Relaxed structures: SrNbO2Se

Hydrostatic pressure was applied to SrNbO2Se. The atoms and the lattice relaxed at each pressure.

SrNbO2Se (P4/mmm), unstable to distortion according to a learned potential, relaxed in AM05 (VASP):
{"group": "P4/mmm", "cell": {"a": 4.072, "c": 5.178}, "sites": [["Nb", "1a", 0, 0, 0], ["O", "2f", 0, 0.5, 0], ["Se", "1b", 0, 0, 0.5], ["Sr", "1d", 0.5, 0.5, 0.5]]}

SrNbO2Se (P4/mmm), at 5 GPa, relaxed in LDA (Quantum ESPRESSO):
{"group": "P4/mmm", "cell": {"a": 4.005, "c": 5.014}, "sites": [["Nb", "1a", 0, 0, 0], ["O", "2f", 0, 0.5, 0], ["Se", "1b", 0, 0, 0.5], ["Sr", "1d", 0.5, 0.5, 0.5]]}

SrNbO2Se (P4/mmm), at 5 GPa, relaxed in AM05 (VASP):
{"group": "P4/mmm", "cell": {"a": 4.033, "c": 5.072}, "sites": [["Nb", "1a", 0, 0, 0], ["O", "2f", 0, 0.5, 0], ["Se", "1b", 0, 0, 0.5], ["Sr", "1d", 0.5, 0.5, 0.5]]}

SrNbO2Se (P4/mmm), at 10 GPa, relaxed in LDA (Quantum ESPRESSO):
{"group": "P4/mmm", "cell": {"a": 3.973, "c": 4.938}, "sites": [["Nb", "1a", 0, 0, 0], ["O", "2f", 0, 0.5, 0], ["Se", "1b", 0, 0, 0.5], ["Sr", "1d", 0.5, 0.5, 0.5]]}

SrNbO2Se (P4/mmm), at 10 GPa, relaxed in AM05 (VASP):
{"group": "P4/mmm", "cell": {"a": 3.999, "c": 4.987}, "sites": [["Nb", "1a", 0, 0, 0], ["O", "2f", 0, 0.5, 0], ["Se", "1b", 0, 0, 0.5], ["Sr", "1d", 0.5, 0.5, 0.5]]}

SrNbO2Se (P4/mmm), at 15 GPa, relaxed in LDA (Quantum ESPRESSO):
{"group": "P4/mmm", "cell": {"a": 3.945, "c": 4.875}, "sites": [["Nb", "1a", 0, 0, 0], ["O", "2f", 0, 0.5, 0], ["Se", "1b", 0, 0, 0.5], ["Sr", "1d", 0.5, 0.5, 0.5]]}

SrNbO2Se (P4/mmm), at 15 GPa, relaxed in AM05 (VASP):
{"group": "P4/mmm", "cell": {"a": 3.969, "c": 4.917}, "sites": [["Nb", "1a", 0, 0, 0], ["O", "2f", 0, 0.5, 0], ["Se", "1b", 0, 0, 0.5], ["Sr", "1d", 0.5, 0.5, 0.5]]}
